Relaxed structures: NaCu2H2Se2O10

One point defect at a time was put into NaCu2H2Se2O10: O vacancy (site 2 of 4); Cu vacancy. The perfect cell has 34 atoms. Its lattice was held, and the atoms relaxed.

NaCu2H2Se2O10 (C2/m), spin-polarized, relaxed in r2SCAN (VASP):
{"group": "C2/m", "cell": {"a": 9.376, "b": 6.245, "c": 7.748, "beta": 121.86}, "sites": [["Cu", "4f", 0.25, 0.25, 0.5], ["H", "4i", 0.2106, 0, 0.7001], ["Na", "2a", 0, 0, 0], ["O", "4i", 0.1726, 0, 0.5546], ["O", "4i", 0.1813, 0.5, 0.6782], ["O", "4i", 0.2286, 0.5, 0.0475], ["O", "8j", 0.0355, 0.2809, 0.2477], ["Se", "4i", 0.0858, 0.5, 0.8063]]}

NaCu2H2Se2O10 (C2/m), spin-polarized, relaxed in PBEsol (VASP):
{"group": "C2/m", "cell": {"a": 9.468, "b": 6.262, "c": 7.745, "beta": 122.47}, "sites": [["Cu", "4f", 0.25, 0.25, 0.5], ["H", "4i", 0.2198, 0, 0.7074], ["Na", "2a", 0, 0, 0], ["O", "4i", 0.1754, 0, 0.5564], ["O", "4i", 0.1804, 0.5, 0.6775], ["O", "4i", 0.2305, 0.5, 0.0514], ["O", "8j", 0.0361, 0.2796, 0.2473], ["Se", "4i", 0.0856, 0.5, 0.8063]]}

A neutral O vacancy (site 2 of 4) in NaCu2H2Se2O10 (C2/m), 34-atom cell, spin-polarized, relaxed in r2SCAN (VASP):
33
Lattice="0 -6.2449 0 0.6124 3.1224 6.5796 -9.3762 0 0.0198" pbc="T T T"
Na -9.238 0 0.135
Na -4.934 -3.122 0.15
O -2.583 0 0.337
O -7.44 -3.122 0.361
Se -1.555 -3.122 1.147
Se -6.257 0 1.358
O -5.322 -4.891 1.695
O -0.676 -4.49 1.718
O -0.676 -1.755 1.718
O -5.322 -1.354 1.695
H -3.174 0 1.944
H -7.908 -3.122 2.039
O -3.018 -3.122 1.958
O -7.669 0 2.21
O -3.29 0 2.927
O -8.111 -3.122 3.005
Cu -4.288 -1.563 3.343
Cu 0.264 -1.575 3.335
Cu -4.288 1.563 3.343
Cu 0.264 1.575 3.335
H -1.571 0 3.355
O -5.249 -3.122 3.713
O -0.656 0 3.741
O -1.074 -3.122 4.419
O -5.755 0 4.523
H -5.509 -3.122 4.663
O -3.334 -1.736 5.047
O -8.116 -1.363 5.019
O -8.116 1.363 5.019
O -3.334 1.736 5.047
Se -7.186 0 5.349
Se -2.427 -3.122 5.353
O -6.021 -3.122 6.351

A neutral O vacancy (site 2 of 4) in NaCu2H2Se2O10 (C2/m), 34-atom cell, spin-polarized, relaxed in PBEsol (VASP):
33
Lattice="0 -6.2623 0 0.6035 3.1311 6.5315 -9.4676 0 0.0409" pbc="T T T"
Na -9.316 0 0.142
Na -4.989 -3.131 0.158
O -7.518 -3.131 0.396
O -2.631 0 0.38
Se -1.59 -3.131 1.134
Se -6.308 0 1.374
O -5.362 -4.896 1.712
O -0.703 -4.512 1.7
O -0.703 -1.75 1.7
O -5.362 -1.366 1.712
H -3.229 0 1.911
H -8.057 -3.131 1.988
O -3.06 -3.131 1.957
O -7.746 0 2.205
O -3.33 0 2.917
O -8.228 -3.131 2.98
Cu -4.32 -1.567 3.335
Cu 0.246 -1.58 3.304
H -1.594 0 3.311
Cu -4.32 1.567 3.335
Cu 0.246 1.58 3.304
O -5.273 -3.131 3.718
O -0.667 0 3.709
O -1.082 -3.131 4.411
O -5.826 0 4.502
H -5.498 -3.131 4.698
O -3.373 -1.729 5.018
O -8.214 -1.374 4.995
O -8.214 1.374 4.995
O -3.373 1.729 5.018
Se -2.461 -3.131 5.328
Se -7.274 0 5.321
O -6.06 -3.131 6.3

A neutral Cu vacancy in NaCu2H2Se2O10 (C2/m), 34-atom cell, spin-polarized, relaxed in r2SCAN (VASP):
33
Lattice="0 -6.2449 0 0.6124 3.1224 6.5796 -9.3762 0 0.0198" pbc="T T T"
Na -4.688 -3.122 0.01
Na 0 0 0
O -7.251 -3.4 0.275
O -2.986 0.079 0.324
Se -1.605 -3.136 1.277
Se -6.254 -0.009 1.308
O -0.683 -4.46 1.431
O -5.318 -4.879 1.692
O -0.684 -1.738 1.684
O -5.306 -1.381 1.697
H -8.008 -3.12 1.903
O -7.705 -0.01 2.03
H -3.214 0 1.986
O -2.976 -3.145 2.23
O -8.018 -2.919 2.873
O -3.432 -0.002 2.956
Cu -4.382 -1.561 3.3
Cu 0.306 -1.561 3.29
Cu -4.382 1.561 3.3
O -5.332 -3.12 3.644
O -0.745 -0.204 3.726
O -5.787 0.022 4.37
H -5.55 -3.122 4.613
O -1.059 -3.113 4.569
H -0.756 -0.003 4.697
O -3.458 -1.741 4.903
O -8.079 -1.385 4.916
O -3.446 1.757 4.907
O -8.08 1.337 5.169
Se -2.509 -3.114 5.291
Se -7.159 0.014 5.322
O -5.778 -3.201 6.276
O -1.513 0.278 6.325

A neutral Cu vacancy in NaCu2H2Se2O10 (C2/m), 34-atom cell, spin-polarized, relaxed in PBEsol (VASP):
33
Lattice="0 -6.2623 0 0.6035 3.1311 6.5315 -9.4676 0 0.0409" pbc="T T T"
Na -4.734 -3.131 0.02
Na 0 0 0
O -7.342 -3.413 0.322
O -2.971 0.083 0.347
Se -1.62 -3.141 1.273
Se -6.327 -0.002 1.318
O -0.694 -4.471 1.447
O -5.371 -4.879 1.681
O -0.693 -1.726 1.667
O -5.366 -1.389 1.688
H -8.076 -3.084 1.852
H -3.323 -0.001 1.919
O -7.78 0.006 2.057
O -3.02 -3.144 2.206
O -8.108 -2.905 2.845
O -3.498 -0.002 2.92
Cu -4.432 -1.566 3.286
Cu 0.302 -1.566 3.266
Cu -4.432 1.566 3.286
O -5.366 -3.129 3.652
O -0.756 -0.227 3.727
O -5.844 0.013 4.367
O -1.084 -3.137 4.516
H -5.541 -3.131 4.654
H -0.788 -0.047 4.72
O -3.498 -1.743 4.884
O -8.171 -1.405 4.905
O -3.493 1.747 4.891
O -8.17 1.34 5.125
Se -2.537 -3.129 5.254
Se -7.244 0.01 5.3
O -5.894 -3.214 6.225
O -1.522 0.281 6.251
